Crystal record: Mn2FeNi9 (P4/mmm)

The starting structure is that of MnNi3 (Pm-3m), with 1/3 of the Mn replaced by Fe in one ordered arrangement.

The geometry is from PBE (Quantum ESPRESSO, 45 Ry cutoff) under symmetry constraints. Single-point runs followed with r2SCAN+rVV10 (VASP) and all-electron LDA (FLEUR). Values from the machine-learned potential SevenNet-0 follow a separate relaxation.

Computing times, on virtual CPUs of a shared server
Method | k-points | One run
PBE (Quantum ESPRESSO) | 9×9×3 | 3.5 min on 16 CPUs
LDA (FLEUR) | 9×9×3 | not given
r2SCAN+rVV10 (VASP) | 9×9×3 | not given
SevenNet-0 | n/a | under 1 s on 1 CPU
One run is the wall time to compute the 12-atom cell from scratch, at fixed geometry with those k-points, plus any analysis of its bands, orbitals and charges, which differs between methods.

The density of states is a broadened average over interpolated bands, and can be 20% or more from the value at the Fermi level itself. The formation energy's elemental references include antiferromagnetic fcc Mn. The spins were started parallel, and another order may lie lower.

The crystal is tetragonal, P4/mmm (No. 123), with a = 3.561 Å, c = 10.684 Å. Its sites are Mn 2g (0, 0, 0.1668); Fe 1b (0, 0, 1/2); Ni 4i (0, 1/2, 0.3366), 2h (1/2, 1/2, 0.1682), 1d (1/2, 1/2, 1/2), 2f (0, 1/2, 0).

Property | Method and value
Formation energy (eV/atom) | PBE gives −0.117, SevenNet-0 gives −0.061
Spin moment per atom (μB) | PBE gives 1.26, r2SCAN+rVV10 gives 1.37, LDA gives 1.17
Volume per atom (Å³) | PBE gives 11.29, SevenNet-0 gives 11.20
Bulk modulus (GPa) | SevenNet-0 gives 175
Density of states within 0.4 eV of E_F (states/eV per atom) | PBE gives 0.86, r2SCAN+rVV10 gives 0.55, LDA gives 1.02

It has no band gap in PBE, and the states at the Fermi level are mainly Ni d.

At 0 K, SevenNet-0 finds no imaginary vibration in a supercell of 48 atoms.